Relaxed structures from a DFT study of Cu on Zn's site in ZnSe (F-43m)

They can include metastable forms and reference structures, such as a clean host or a free molecule. Learned potentials proposed many of the starting structures, and made any amorphous part.

A periodic cell (CuSe27Zn26, charge -1), relaxed in r2SCAN with forces of up to 0.13 eV/Å left:
54
Lattice="-8.4998 0 8.4998 0 8.4998 8.4998 -8.4998 8.4998 0" pbc="T T T"
Se -7.082 7.08 4.24
Se -9.916 9.916 4.241
Se -4.249 4.25 4.25
Zn -5.671 5.678 5.671
Zn -8.5 8.504 5.654
Zn -11.328 11.336 5.671
Se -7.081 4.239 7.082
Se -9.916 7.078 7.082
Se -4.238 7.08 7.086
Se -12.757 9.916 7.081
Se -7.081 9.915 7.083
Se -9.915 12.758 7.084
Cu -8.496 0.009 8.5
Zn -8.501 5.657 8.5
Zn -11.345 8.504 8.499
Zn -5.654 8.505 8.5
Zn -14.194 11.311 8.533
Zn -8.499 11.348 8.5
Zn -11.307 14.196 8.537
Se -9.919 4.238 9.92
Se -12.76 7.081 9.917
Se -7.082 7.079 9.918
Se -15.618 9.884 9.883
Se -9.917 9.914 9.918
Se -4.239 9.915 9.919
Se -12.751 12.746 9.912
Se -7.081 12.757 9.917
Se -9.886 15.615 9.887
Zn -11.328 5.68 11.328
Zn -14.193 8.542 11.307
Zn -8.501 8.503 11.345
Zn -16.964 11.313 11.307
Zn -11.343 11.344 11.342
Zn -5.671 11.334 11.329
Zn -14.161 14.161 11.338
Zn -8.534 14.195 11.306
Zn -11.307 16.971 11.308
Se -15.587 12.747 12.749
Se -12.748 15.581 12.749
Se -9.917 7.081 12.763
Se -12.749 9.907 12.751
Se -7.081 9.915 12.76
Se -9.909 12.745 12.751
Zn -11.307 8.544 14.196
Zn -14.158 11.344 14.157
Zn -8.538 11.31 14.195
Zn -16.964 14.198 14.192
Zn -11.338 14.159 14.159
Zn -14.189 16.969 14.188
Se -9.878 9.88 15.623
Se -12.747 12.745 15.589
Se -15.61 15.614 15.612
Zn -11.306 11.311 16.964
Zn -14.19 14.196 16.963

A periodic cell (CuSe27Zn26, charge +1, net moment 2 μB), relaxed in r2SCAN:
54
Lattice="-8.4998 0 8.4998 0 8.4998 8.4998 -8.4998 8.4998 0" pbc="T T T"
Zn -2.835 0.016 2.833
Zn -5.669 2.848 2.831
Zn -8.5 5.693 2.828
Zn -8.499 11.32 2.821
Se -4.248 4.247 4.252
Se -7.079 7.078 4.256
Se -9.912 9.913 4.255
Zn -5.667 0.016 5.664
Zn -2.831 2.85 5.668
Zn -11.329 5.668 5.671
Zn -5.669 5.665 5.67
Zn -8.496 8.502 5.673
Zn -5.669 11.339 5.67
Se -7.09 4.231 7.089
Se -9.914 7.076 7.084
Se -4.252 7.081 7.083
Se -12.744 9.912 7.087
Se -7.084 9.916 7.086
Se -9.91 12.759 7.088
Cu -8.499 0.012 8.5
Zn -5.68 2.819 8.498
Zn -14.173 5.693 8.501
Zn -8.501 5.67 8.5
Zn -2.824 5.697 8.497
Zn -11.327 8.502 8.503
Zn -5.672 8.503 8.498
Zn -8.498 11.342 8.501
Se -9.911 4.23 9.911
Se -12.744 7.079 9.92
Se -7.085 7.077 9.915
Se -15.596 9.852 9.904
Se -9.913 9.916 9.915
Se -4.252 9.913 9.914
Se -12.748 12.745 9.914
Se -7.085 12.758 9.915
Se -9.89 15.623 9.899
Zn -11.33 5.665 11.33
Zn -5.672 5.67 11.326
Zn -14.16 8.509 11.341
Zn -8.501 8.503 11.328
Zn -11.329 11.339 11.33
Se -9.917 7.08 12.748
Se -7.086 9.914 12.747
Se -9.914 12.746 12.748
Se -12.749 15.572 12.749
Se -12.749 9.92 12.75
Se -15.584 12.745 12.751
Zn -8.5 5.697 14.173
Zn -11.334 8.516 14.164
Zn -8.511 11.319 14.176
Se -9.897 9.855 15.603
Se -12.751 12.745 15.585
Se -15.6 15.623 15.609
Zn -11.323 11.319 16.99

A periodic cell (CuSe27Zn26, net moment 1 μB), relaxed in r2SCAN:
54
Lattice="-8.4998 0 8.4998 0 8.4998 8.4998 -8.4998 8.4998 0" pbc="T T T"
Zn -2.805 0.015 2.8
Zn -5.666 2.837 2.834
Zn -8.499 5.674 2.827
Se -4.251 4.245 4.249
Se -7.081 7.087 4.244
Se -9.908 9.915 4.241
Zn -5.7 0.015 5.687
Zn -2.84 2.834 5.66
Zn -11.337 5.682 5.663
Zn -5.669 5.681 5.66
Zn -8.498 8.505 5.662
Se -7.085 4.254 7.078
Se -9.918 7.087 7.082
Se -4.25 7.084 7.076
Se -12.761 9.914 7.089
Se -7.081 9.915 7.079
Se -9.921 12.737 7.078
Cu -8.494 0.011 8.502
Zn -11.319 2.843 8.477
Zn -5.688 2.846 8.513
Zn -14.175 5.678 8.498
Zn -8.502 5.675 8.496
Zn -2.826 5.683 8.492
Zn -11.34 8.506 8.501
Zn -5.667 8.504 8.493
Zn -8.503 11.335 8.496
Se -9.919 4.256 9.916
Se -12.758 7.088 9.918
Se -7.086 7.084 9.915
Se -15.605 9.902 9.899
Se -9.921 9.916 9.916
Se -4.247 9.915 9.905
Se -7.083 12.736 9.915
Se -12.75 12.758 9.914
Se -9.876 15.575 9.881
Zn -8.485 2.849 11.316
Zn -11.341 5.682 11.33
Zn -5.667 5.682 11.33
Zn -14.183 8.54 11.319
Zn -8.508 8.506 11.332
Zn -11.342 11.343 11.332
Se -9.924 7.083 12.747
Se -15.583 12.76 12.749
Se -9.925 12.754 12.746
Se -12.75 15.601 12.747
Se -12.749 9.92 12.751
Se -7.095 9.917 12.751
Zn -8.508 5.682 14.168
Zn -11.32 8.536 14.178
Zn -14.167 11.345 14.159
Zn -8.527 11.343 14.179
Se -9.897 9.898 15.601
Se -12.751 12.754 15.576
Se -15.621 15.575 15.616

A periodic cell (CuSe64Zn63, charge -1), relaxed in r2SCAN:
128
Lattice="-11.333 0 11.333 0 11.333 11.333 -11.333 11.333 0" pbc="T T T"
Zn -5.665 5.668 0.002
Se -9.918 9.917 4.237
Se -12.748 12.747 4.239
Se -4.251 4.25 4.251
Se -7.083 7.083 4.25
Zn -11.333 11.334 5.646
Zn -5.666 0.006 5.666
Zn -2.824 2.827 5.653
Zn -11.331 5.667 5.668
Zn -5.668 5.671 5.667
Zn -0.003 5.669 5.666
Zn -8.51 8.513 5.654
Zn -5.666 11.335 5.667
Se -7.083 4.25 7.083
Se -9.909 7.083 7.084
Se -4.25 7.082 7.083
Se -12.75 9.915 7.08
Se -7.083 9.909 7.084
Se -9.916 12.748 7.079
Se -15.582 12.756 7.084
Se -12.757 15.582 7.085
Zn -5.68 2.827 8.509
Zn -8.51 5.657 8.509
Zn -2.824 5.683 8.509
Zn -11.336 8.498 8.496
Zn -5.655 8.512 8.509
Zn -14.17 11.333 8.496
Zn -8.496 11.338 8.496
Zn -11.331 14.172 8.495
Se -9.918 4.236 9.918
Se -12.75 7.077 9.917
Se -7.084 7.083 9.91
Se -15.587 9.915 9.916
Se -9.915 9.914 9.915
Se -4.238 9.916 9.919
Se -18.428 12.747 9.917
Se -7.078 12.748 9.917
Se -12.751 12.75 9.915
Se -15.582 15.582 9.909
Se -9.916 15.585 9.916
Se -12.747 18.429 9.919
Cu -11.332 0.009 11.332
Zn -11.333 5.648 11.333
Zn -5.668 5.668 11.33
Zn -14.17 8.498 11.331
Zn -8.497 8.498 11.335
Zn -17.021 11.335 11.332
Zn -11.334 11.335 11.333
Zn -5.647 11.334 11.334
Zn -14.171 14.172 11.335
Zn -8.496 14.172 11.33
Zn -11.333 17.022 11.333
Zn -19.863 14.14 11.369
Zn -14.139 19.864 11.371
Se -12.748 4.238 12.749
Se -18.428 9.917 12.748
Se -21.275 12.724 12.725
Se -15.588 12.748 12.749
Se -18.412 15.585 12.743
Se -15.588 18.409 12.745
Se -9.917 18.428 12.747
Se -12.723 21.273 12.725
Se -15.583 7.083 12.757
Se -9.916 7.077 12.75
Se -12.751 9.914 12.752
Se -7.08 9.915 12.751
Se -4.238 12.747 12.75
Se -9.915 12.75 12.752
Se -12.75 15.586 12.75
Se -7.084 15.581 12.757
Zn -19.861 11.373 14.137
Zn -22.63 14.142 14.138
Zn -11.37 19.862 14.138
Zn -14.138 22.632 14.138
Zn -14.158 5.657 14.157
Zn -17.013 8.513 14.157
Zn -11.332 8.498 14.17
Zn -14.171 11.338 14.17
Zn -8.497 11.333 14.17
Zn -17.009 14.17 14.168
Zn -11.336 14.172 14.17
Zn -5.654 14.16 14.157
Zn -19.831 16.992 14.168
Zn -14.169 17.01 14.169
Zn -8.509 17.015 14.157
Zn -16.991 19.832 14.168
Se -12.757 7.083 15.583
Se -15.582 9.909 15.583
Se -9.916 9.915 15.587
Se -18.412 12.742 15.587
Se -12.749 12.748 15.588
Se -7.084 12.756 15.583
Se -21.255 15.586 15.588
Se -15.582 15.579 15.582
Se -9.909 15.581 15.582
Se -18.417 18.415 15.582
Se -12.744 18.409 15.589
Se -15.588 21.253 15.588
Zn -14.158 8.513 17.012
Zn -11.333 11.335 17.02
Zn -19.831 14.17 16.99
Zn -14.169 14.17 17.009
Zn -8.51 14.16 17.012
Zn -17 17.001 16.999
Zn -19.831 19.832 17.007
Zn -14.168 19.832 16.991
Se -12.747 9.916 18.429
Se -15.586 12.741 18.415
Se -9.916 12.747 18.429
Se -18.417 15.58 18.417
Se -12.743 15.584 18.413
Se -21.255 18.41 18.411
Se -15.581 18.415 18.417
Se -18.409 21.253 18.41
Zn -16.99 14.17 19.831
Zn -19.83 17.01 19.83
Zn -14.168 16.991 19.831
Zn -17.008 19.832 19.83
Zn -14.138 11.372 19.863
Zn -11.371 14.139 19.862
Zn -22.629 19.864 19.861
Zn -19.859 22.631 19.858
Se -12.724 12.723 21.276
Se -15.586 15.585 21.257
Se -18.409 18.409 21.255
Se -21.272 21.274 21.274
Zn -14.138 14.141 22.63
Zn -19.859 19.863 22.627

A periodic cell (CuSe64Zn63, net moment 1 μB), relaxed in r2SCAN:
128
Lattice="-11.333 0 11.333 0 11.333 11.333 -11.333 11.333 0" pbc="T T T"
Zn -5.667 5.671 0.002
Zn -2.795 0.002 2.797
Zn -8.498 5.662 2.835
Zn -11.332 8.507 2.824
Zn -5.674 8.506 2.833
Se -4.248 4.244 4.246
Se -9.91 9.914 4.242
Se -12.737 12.75 4.235
Se -7.083 7.077 4.25
Zn -5.667 0.004 5.665
Zn -2.829 2.829 5.657
Zn -11.331 5.671 5.666
Zn -5.668 5.665 5.665
Zn -0.004 5.673 5.667
Zn -14.159 8.505 5.665
Zn -8.5 8.505 5.662
Zn -2.834 8.506 5.672
Zn -11.327 11.332 5.656
Zn -5.667 11.335 5.667
Se -7.087 4.244 7.085
Se -9.913 7.083 7.082
Se -4.252 7.078 7.082
Se -12.744 9.919 7.083
Se -7.082 9.912 7.083
Se -15.583 12.747 7.085
Se -9.915 12.747 7.078
Se -12.751 15.576 7.08
Zn -5.678 2.828 8.505
Zn -14.17 5.672 8.497
Zn -8.505 5.666 8.503
Zn -2.838 5.662 8.496
Zn -17.002 8.506 8.507
Zn -11.332 8.501 8.499
Zn -5.661 8.506 8.5
Zn -0.003 8.506 8.506
Zn -14.165 11.334 8.502
Zn -8.498 11.336 8.496
Zn -11.331 14.166 8.497
Zn -8.502 17.002 8.502
Se -9.922 4.244 9.918
Se -12.751 7.083 9.916
Se -7.083 7.083 9.911
Se -15.583 9.919 9.922
Se -9.915 9.917 9.914
Se -4.238 9.917 9.911
Se -18.435 12.748 9.929
Se -12.749 12.75 9.917
Se -7.079 12.747 9.915
Se -15.588 15.575 9.915
Se -9.918 15.58 9.917
Se -12.755 18.406 9.91
Zn -11.334 5.667 11.333
Zn -5.667 5.672 11.329
Zn -14.167 8.501 11.335
Zn -8.501 8.501 11.33
Zn -2.822 8.508 11.33
Cu -22.66 11.339 11.337
Zn -17.012 11.332 11.339
Zn -11.334 11.334 11.332
Zn -5.657 11.332 11.326
Zn -14.17 14.166 11.335
Zn -8.498 14.166 11.33
Zn -11.334 17.004 11.332
Zn -8.514 19.842 11.333
Zn -8.523 2.836 11.358
Se -12.748 4.242 12.746
Se -7.084 9.919 12.744
Se -21.272 12.729 12.734
Se -9.918 12.75 12.748
Se -4.231 12.747 12.735
Se -12.749 15.58 12.748
Se -15.58 18.416 12.749
Se -12.703 21.243 12.705
Se -15.585 7.083 12.754
Se -9.916 7.083 12.75
Se -18.428 9.916 12.756
Se -12.752 9.917 12.751
Se -15.589 12.747 12.75
Se -18.412 15.588 12.751
Se -7.079 15.575 12.75
Se -9.912 18.406 12.755
Zn -22.64 14.172 14.149
Zn -14.164 5.666 14.161
Zn -8.498 5.673 14.168
Zn -11.337 8.501 14.166
Zn -5.666 8.506 14.158
Zn -14.171 11.336 14.168
Zn -8.503 11.334 14.163
Zn -19.848 11.366 14.155
Zn -17.004 14.169 14.169
Zn -11.337 14.166 14.168
Zn -5.657 14.16 14.158
Zn -14.165 17.002 14.165
Se -12.755 7.083 15.584
Se -15.584 9.912 15.584
Se -9.922 9.918 15.582
Se -18.412 12.747 15.588
Se -12.752 12.748 15.587
Se -7.085 12.748 15.581
Se -21.248 15.591 15.589
Se -15.583 15.584 15.582
Se -9.916 15.575 15.586
Se -18.412 18.424 15.586
Se -12.747 18.417 15.581
Se -15.568 21.252 15.569
Zn -8.507 8.506 16.999
Zn -11.341 11.331 17.008
Zn -19.83 14.17 16.996
Zn -14.17 14.17 17.003
Zn -8.508 14.161 17.008
Zn -17 17.002 16.999
Se -12.756 9.917 18.427
Se -15.588 12.748 18.411
Se -9.933 12.748 18.432
Se -18.417 15.584 18.417
Se -12.752 15.589 18.411
Se -21.249 18.415 18.417
Se -15.587 18.425 18.413
Se -18.431 21.253 18.43
Zn -14.153 11.368 19.845
Zn -16.996 14.169 19.83
Zn -8.54 11.335 19.866
Zn -11.366 14.168 19.851
Se -15.587 15.588 21.249
Se -12.726 12.723 21.269
Se -18.42 18.418 21.252
Se -21.299 21.242 21.289
Zn -14.145 14.166 22.635

A periodic cell (CuSe27Zn26, charge -1), relaxed in HSE06:
54
Lattice="-8.4998 0 8.4998 0 8.4998 8.4998 -8.4998 8.4998 0" pbc="T T T"
Se -7.081 7.08 4.245
Se -9.919 9.916 4.248
Se -4.25 4.25 4.251
Zn -2.83 2.838 5.67
Zn -5.671 5.677 5.67
Zn -8.5 8.504 5.655
Se -7.08 4.242 7.081
Se -9.917 7.08 7.084
Se -4.244 7.079 7.084
Se -12.752 9.916 7.079
Se -7.082 9.913 7.083
Se -9.916 12.753 7.084
Cu -8.498 0.007 8.5
Zn -8.5 5.66 8.499
Zn -11.345 8.505 8.499
Zn -5.656 8.504 8.5
Zn -14.19 11.314 8.53
Zn -8.499 11.348 8.5
Zn -11.311 14.194 8.533
Se -9.918 4.245 9.92
Se -12.754 7.08 9.917
Se -7.083 7.08 9.918
Se -15.602 9.898 9.897
Se -9.916 9.914 9.917
Se -4.246 9.916 9.922
Se -12.75 12.745 9.913
Se -7.081 12.753 9.917
Se -9.901 15.596 9.904
Zn -11.33 5.678 11.33
Zn -14.19 8.539 11.308
Zn -8.5 8.505 11.345
Zn -16.968 11.315 11.309
Zn -11.341 11.342 11.341
Zn -5.671 11.337 11.33
Zn -14.161 14.163 11.338
Zn -8.531 14.192 11.311
Zn -11.31 16.973 11.31
Se -15.586 12.747 12.75
Se -12.748 15.582 12.75
Se -9.916 7.08 12.756
Se -12.748 9.907 12.752
Se -7.078 9.916 12.755
Se -9.911 12.744 12.752
Zn -11.308 8.539 14.193
Zn -14.159 11.343 14.159
Zn -8.532 11.313 14.191
Zn -16.968 14.195 14.189
Zn -11.338 14.162 14.16
Zn -14.187 16.972 14.187
Se -9.894 9.896 15.606
Se -12.746 12.745 15.588
Se -15.595 15.597 15.597
Zn -11.308 11.313 16.969
Zn -14.187 14.193 16.966

A periodic cell (CuSe27Zn26, net moment 1 μB), relaxed in HSE06:
54
Lattice="-8.4998 0 8.4998 0 8.4998 8.4998 -8.4998 8.4998 0" pbc="T T T"
Zn -5.674 5.669 0.01
Cu -8.495 8.495 0.004
Zn -2.803 0.013 2.806
Zn -5.655 2.819 2.842
Zn -8.486 5.665 2.829
Se -4.247 4.247 4.25
Se -7.074 7.08 4.24
Se -9.9 9.914 4.237
Zn -5.695 0.012 5.691
Zn -8.523 2.842 5.681
Zn -2.845 2.817 5.658
Zn -11.332 5.676 5.669
Zn -5.667 5.673 5.668
Zn -0.013 5.669 5.671
Zn -8.492 8.5 5.661
Se -7.082 4.245 7.085
Se -9.912 7.085 7.086
Se -4.236 7.08 7.077
Se -12.766 9.911 7.1
Se -7.081 9.914 7.084
Se -9.925 12.727 7.071
Zn -11.314 2.839 8.475
Zn -5.683 2.843 8.524
Zn -8.5 5.668 8.501
Zn -2.823 5.67 8.486
Zn -11.339 8.499 8.506
Zn -5.659 8.5 8.492
Zn -8.5 11.334 8.5
Se -9.915 4.243 9.918
Se -12.763 7.082 9.924
Se -7.082 7.086 9.914
Se -15.604 9.899 9.9
Se -9.916 9.912 9.919
Se -4.234 9.912 9.902
Se -7.071 12.727 9.926
Se -12.741 12.762 9.919
Se -9.865 15.573 9.874
Zn -8.476 2.845 11.32
Zn -11.333 5.675 11.329
Zn -5.669 5.677 11.332
Zn -14.181 8.534 11.322
Zn -8.506 8.498 11.338
Zn -11.335 11.339 11.335
Se -9.919 12.759 12.745
Se -12.747 15.594 12.749
Se -9.925 7.08 12.761
Se -12.746 9.915 12.752
Se -7.096 9.913 12.762
Se -15.58 12.76 12.76
Zn -11.316 8.534 14.182
Zn -14.162 11.338 14.164
Se -9.889 9.897 15.604
Se -12.755 12.758 15.583
Se -15.63 15.574 15.628

A periodic cell (CuSe27Zn26, charge +1), relaxed in HSE06:
54
Lattice="-8.4998 0 8.4998 0 8.4998 8.4998 -8.4998 8.4998 0" pbc="T T T"
Zn -5.67 2.852 2.831
Zn -8.494 5.693 2.834
Zn -2.831 5.661 2.833
Zn -8.505 11.318 2.827
Zn -2.855 0.038 2.854
Zn -5.637 8.485 2.863
Se -4.249 4.241 4.251
Se -7.08 7.076 4.266
Se -9.914 9.911 4.264
Zn -5.647 0.038 5.644
Zn -2.857 8.495 5.642
Zn -2.83 2.854 5.669
Zn -11.327 5.67 5.673
Zn -5.668 5.661 5.669
Zn -8.497 8.503 5.677
Zn -5.672 11.341 5.673
Se -7.09 4.229 7.088
Se -9.914 7.076 7.086
Se -4.262 7.078 7.082
Se -12.736 9.91 7.085
Se -7.084 9.915 7.086
Se -9.909 12.757 7.089
Cu -8.501 0.024 8.498
Zn -5.673 2.818 8.492
Zn -14.167 5.694 8.507
Zn -8.5 5.671 8.499
Zn -2.827 5.7 8.491
Zn -11.323 8.504 8.503
Zn -5.676 8.505 8.498
Zn -8.498 11.34 8.501
Zn -2.831 11.321 8.496
Se -9.911 4.23 9.91
Se -12.733 7.076 9.919
Se -7.085 7.076 9.915
Se -15.574 9.829 9.926
Se -9.914 9.915 9.915
Se -4.261 9.912 9.915
Se -12.748 12.745 9.911
Se -7.085 12.756 9.914
Se -9.91 15.638 9.926
Zn -5.674 5.67 11.325
Zn -8.501 8.505 11.324
Zn -11.327 11.341 11.328
Se -9.917 7.079 12.738
Se -12.75 9.931 12.749
Se -7.085 9.912 12.739
Se -9.914 12.747 12.748
Se -12.749 15.564 12.749
Se -15.587 12.745 12.75
Zn -8.505 5.699 14.171
Zn -8.506 11.32 14.169
Se -9.925 9.845 15.575
Se -12.751 12.747 15.586
Se -15.572 15.637 15.588

A periodic cell (CuSe27Zn26, charge -1), relaxed in DD-RSH-CAM:
54
Lattice="-8.4998 0 8.4998 0 8.4998 8.4998 -8.4998 8.4998 0" pbc="T T T"
Zn -5.67 2.838 2.831
Se -7.08 7.08 4.245
Se -9.92 9.918 4.249
Se -4.25 4.251 4.251
Zn -2.831 2.839 5.669
Zn -5.67 5.676 5.669
Zn -8.5 8.503 5.655
Se -7.079 4.244 7.08
Se -9.916 7.081 7.084
Se -4.245 7.079 7.082
Se -12.751 9.918 7.078
Se -7.082 9.914 7.084
Se -9.917 12.753 7.083
Cu -8.497 0.005 8.5
Zn -8.5 5.658 8.499
Zn -11.345 8.505 8.499
Zn -5.655 8.504 8.501
Zn -14.188 11.314 8.528
Zn -8.499 11.348 8.5
Zn -11.313 14.192 8.531
Se -9.919 4.247 9.921
Se -12.753 7.08 9.918
Se -7.083 7.081 9.918
Se -15.595 9.906 9.903
Se -9.916 9.914 9.917
Se -4.247 9.918 9.923
Se -12.749 12.746 9.912
Se -7.08 12.753 9.918
Se -9.908 15.589 9.911
Zn -11.331 5.677 11.331
Zn -14.189 8.537 11.309
Zn -8.5 8.505 11.345
Zn -16.97 11.315 11.31
Zn -11.34 11.341 11.34
Zn -14.161 14.163 11.337
Zn -8.53 14.19 11.312
Zn -11.312 16.975 11.312
Se -15.587 12.747 12.75
Se -12.748 15.583 12.749
Se -9.917 7.08 12.755
Se -12.748 9.907 12.752
Se -7.077 9.918 12.754
Se -9.911 12.745 12.751
Zn -11.309 8.537 14.192
Zn -14.159 11.342 14.159
Zn -8.53 11.313 14.19
Zn -16.969 14.192 14.188
Zn -11.337 14.162 14.16
Zn -14.185 16.974 14.185
Se -9.9 9.903 15.6
Se -12.746 12.745 15.589
Se -15.587 15.591 15.589
Zn -11.31 11.314 16.971
Zn -14.186 14.191 16.968

A periodic cell (CuSe27Zn26, net moment 1 μB), relaxed in DD-RSH-CAM:
54
Lattice="-8.4998 0 8.4998 0 8.4998 8.4998 -8.4998 8.4998 0" pbc="T T T"
Zn -5.671 5.664 0.007
Zn -2.82 0.001 2.822
Zn -5.656 2.818 2.841
Zn -8.489 5.66 2.831
Se -4.247 4.245 4.25
Se -7.079 7.078 4.245
Se -9.907 9.911 4.241
Zn -2.844 2.816 5.659
Zn -8.506 2.851 5.663
Zn -11.338 5.682 5.663
Zn -5.663 5.67 5.665
Zn -0.01 5.664 5.669
Zn -8.496 8.501 5.663
Se -7.083 4.251 7.085
Se -9.915 7.085 7.084
Se -4.24 7.078 7.081
Se -12.763 9.909 7.093
Se -7.081 9.913 7.084
Se -9.925 12.727 7.071
Zn -11.333 2.848 8.492
Zn -5.665 2.851 8.508
Zn -8.499 5.675 8.501
Zn -2.825 5.664 8.49
Zn -11.337 8.5 8.502
Zn -5.661 8.501 8.496
Zn -8.5 11.334 8.5
Cu -8.496 16.974 8.503
Se -9.915 4.25 9.917
Se -12.759 7.081 9.92
Se -7.08 7.086 9.916
Se -15.585 9.926 9.918
Se -9.915 9.912 9.918
Se -4.237 9.91 9.909
Se -7.071 12.727 9.926
Se -12.744 12.761 9.921
Se -9.895 15.572 9.903
Zn -8.493 2.853 11.338
Zn -11.336 5.672 11.332
Zn -5.663 5.682 11.337
Zn -14.169 8.515 11.333
Zn -8.502 8.499 11.336
Zn -11.332 11.341 11.331
Se -9.922 12.758 12.748
Se -12.748 15.591 12.749
Se -9.92 7.078 12.756
Se -12.746 9.921 12.752
Se -7.09 9.91 12.759
Se -15.577 12.759 12.756
Zn -11.327 8.514 14.171
Zn -5.678 8.5 14.176
Zn -14.167 11.34 14.168
Se -9.909 9.925 15.585
Se -12.752 12.757 15.58
Se -15.6 15.574 15.599

A periodic cell (CuSe27Zn26, charge +1, net moment 2 μB), relaxed in DD-RSH-CAM:
54
Lattice="-8.4998 0 8.4998 0 8.4998 8.4998 -8.4998 8.4998 0" pbc="T T T"
Zn -2.85 0.027 2.85
Zn -5.676 2.859 2.824
Zn -8.508 5.693 2.834
Zn -8.492 11.322 2.831
Zn -5.645 8.488 2.855
Se -4.248 4.243 4.251
Se -7.079 7.071 4.262
Se -9.917 9.915 4.261
Zn -5.65 0.027 5.65
Zn -2.854 8.492 5.646
Zn -2.822 2.86 5.677
Zn -11.331 5.67 5.669
Zn -5.674 5.657 5.676
Zn -8.498 8.506 5.671
Se -7.091 4.219 7.091
Se -9.913 7.074 7.086
Se -4.258 7.073 7.082
Se -12.737 9.915 7.082
Se -7.084 9.915 7.086
Se -9.906 12.77 7.093
Cu -8.497 0.018 8.503
Zn -14.166 5.693 8.493
Zn -8.5 5.665 8.499
Zn -2.831 5.695 8.509
Zn -11.328 8.506 8.501
Zn -5.67 8.506 8.499
Zn -14.169 11.322 8.507
Zn -8.499 11.348 8.5
Zn -2.833 11.324 8.49
Se -9.908 4.219 9.909
Se -12.737 7.071 9.921
Se -7.085 7.074 9.914
Se -15.567 9.866 9.932
Se -9.914 9.915 9.915
Se -4.26 9.916 9.919
Se -12.75 12.743 9.911
Se -7.09 12.769 9.91
Se -9.925 15.614 9.931
Zn -11.323 5.657 11.326
Zn -5.67 5.67 11.329
Zn -8.501 8.506 11.329
Zn -11.331 11.346 11.329
Se -9.918 7.073 12.741
Se -12.75 9.92 12.749
Se -7.081 9.916 12.74
Se -15.587 12.743 12.749
Se -9.912 12.744 12.75
Se -12.749 15.57 12.75
Zn -8.49 5.695 14.168
Zn -14.17 11.345 14.169
Zn -8.51 11.324 14.167
Se -9.933 9.874 15.567
Se -12.75 12.744 15.588
Se -15.568 15.614 15.574
